Relaxed structures: Hf3Ti2N5

In Hf3Ti2N5, one N atom in 15 (site 1 of 3) was replaced by C, O or P. All runs used one cell of 30 atoms, in which the atoms and the lattice relaxed.

C substituting for N (site 1 of 3) in Hf3Ti2N5 (C2/m), 1 in 15, relaxed in PBE:
30
Lattice="5.2149 -4.7297 0.001 5.2149 4.7297 0.001 -3.7914 0 6.7195" pbc="T T T"
N 0.002 0 0.005
Hf 3.83 -3.149 0.675
Hf 3.836 0 0.683
Hf 3.83 3.149 0.675
N 2.335 -1.58 1.343
N 7.563 0 1.344
N 2.335 1.58 1.343
Ti 6.143 -1.553 2.109
Ti 0.944 0 2.107
Ti 6.143 1.553 2.109
N 4.771 -3.165 2.694
C 4.791 0 2.698
N 4.771 3.165 2.694
Hf 3.335 -1.563 3.352
Hf 8.52 0 3.357
Hf 3.335 1.563 3.352
N 1.864 -3.154 4.034
N 1.861 0 4.034
N 1.864 3.154 4.034
Ti 0.468 -1.575 4.615
Ti 5.672 0 4.625
Ti 0.468 1.575 4.615
N 4.299 -1.582 5.382
N -0.918 0 5.358
N 4.299 1.582 5.382
Hf 2.819 0 6.049
Hf 2.824 -3.158 6.051
Hf 2.824 3.158 6.051
N 1.428 -1.581 6.707
N 1.428 1.581 6.707

O substituting for N (site 1 of 3) in Hf3Ti2N5 (C2/m), 1 in 15, relaxed in PBE:
30
Lattice="5.2118 -4.7299 0.0016 5.2118 4.7299 0.0016 -3.7883 0 6.705" pbc="T T T"
N 5.199 -1.562 0.02
N 0.013 0 0.006
N 5.199 1.562 0.02
Hf 3.763 0 0.613
Hf 3.809 -3.157 0.668
Hf 3.809 3.157 0.668
N 2.35 -1.558 1.35
N 7.522 0 1.367
N 2.35 1.558 1.35
Ti 6.237 -1.69 2.046
Ti 6.237 1.69 2.046
Ti 0.932 0 2.063
N 4.767 -3.131 2.694
O 4.75 0 2.692
N 4.767 3.131 2.694
Hf 3.268 -1.612 3.378
Hf -1.889 0 3.354
Hf 3.268 1.612 3.378
N 1.85 -3.173 4.009
N 1.865 0 4.008
N 1.85 3.173 4.009
Ti 0.504 -1.588 4.615
Ti 0.504 1.588 4.615
Ti 5.737 0 4.738
N 4.303 -1.568 5.347
N 4.303 1.568 5.347
N -0.917 0 5.352
Hf 2.811 -3.134 6.031
Hf 2.817 0 6.05
Hf 2.811 3.134 6.031

P substituting for N (site 1 of 3) in Hf3Ti2N5 (C2/m), 1 in 15, relaxed in PBE:
30
Lattice="5.2738 -4.7876 0.0054 5.2738 4.7876 0.0054 -3.8286 0 6.7741" pbc="T T T"
N 0.023 0 0.047
Hf 3.794 0 0.542
Hf 3.873 -3.184 0.677
Hf 3.873 3.184 0.677
N 2.403 -1.568 1.331
N 7.692 0 1.343
N 2.403 1.568 1.331
Ti 6.293 -1.852 2.105
Ti 0.943 0 2.083
Ti 6.293 1.852 2.105
N 4.789 -3.22 2.732
P 4.986 0 2.695
N 4.789 3.22 2.732
Hf 3.288 -1.625 3.431
Hf 8.608 0 3.377
Hf 3.288 1.625 3.431
N 1.887 -3.189 4.087
N 1.87 0 4.083
N 1.887 3.189 4.087
Ti 0.5 -1.609 4.644
Ti 0.5 1.609 4.644
Ti 5.781 0 4.884
N -0.971 0 5.359
N 4.329 -1.614 5.451
N 4.329 1.614 5.451
Hf 2.843 -3.179 6.096
Hf 2.863 0 6.147
Hf 2.843 3.179 6.096
N 1.438 -1.602 6.746
N 1.438 1.602 6.746
